Crystal record: MoRuSe2Te2 (P2/m)

The starting structure is that of RuTe2 (Pnnm), with half of the Ru replaced by Mo and half of the Te replaced by Se in one ordered arrangement.

We optimised the atoms and lattice with plane-wave PBE in GPAW, keeping the symmetry. We then ran LAK (VASP) on the result. For comparison we relaxed it with the machine-learned potential PET-OMat-S.

Computing times, on virtual CPUs of a shared server
Method | k-points | One run
PBE (GPAW) | 6×10×5 | 4.7 min on 2 CPUs
LAK (VASP) | 6×10×5 | not given
PET-OMat-S | n/a | under 1 s on 1 CPU
One run is the wall time to compute the 6-atom cell from scratch, at fixed geometry with those k-points, plus any analysis of its bands, orbitals and charges, which differs between methods.

A machine-learned potential finds that this structure, once disturbed, distorts and gains at least 39 meV per atom. The density of states is a broadened average over interpolated bands, and can be 20% or more from the value at the Fermi level itself.

Formation energy (eV/atom): PBE gives −0.228, PET-OMat-S gives −0.206
Volume per atom (Å³): PBE gives 21.80, PET-OMat-S gives 21.76
Bulk modulus (GPa): PET-OMat-S gives 94
Density of states at E_F (states/eV per atom): PBE gives 0.46, LAK gives 0.39

It has no band gap in PBE, and the states at the Fermi level are mainly Mo d and Ru d.

At 0 K, PET-OMat-S finds it unstable, with imaginary vibration in a supercell of 48 atoms (down to 106i cm⁻¹).

The crystal is monoclinic (P2/m). Its primitive cell in extended XYZ format, in Å:
6
Lattice="5.5435 0 0.135 0 3.6508 0 0.1626 0 6.4662" pbc="T T T"
Se 3.956 1.825 1.024
Se 1.75 1.825 5.577
Mo 0 0 0
Ru 2.853 1.825 3.301
Te 1.234 0 2.356
Te 4.472 0 4.245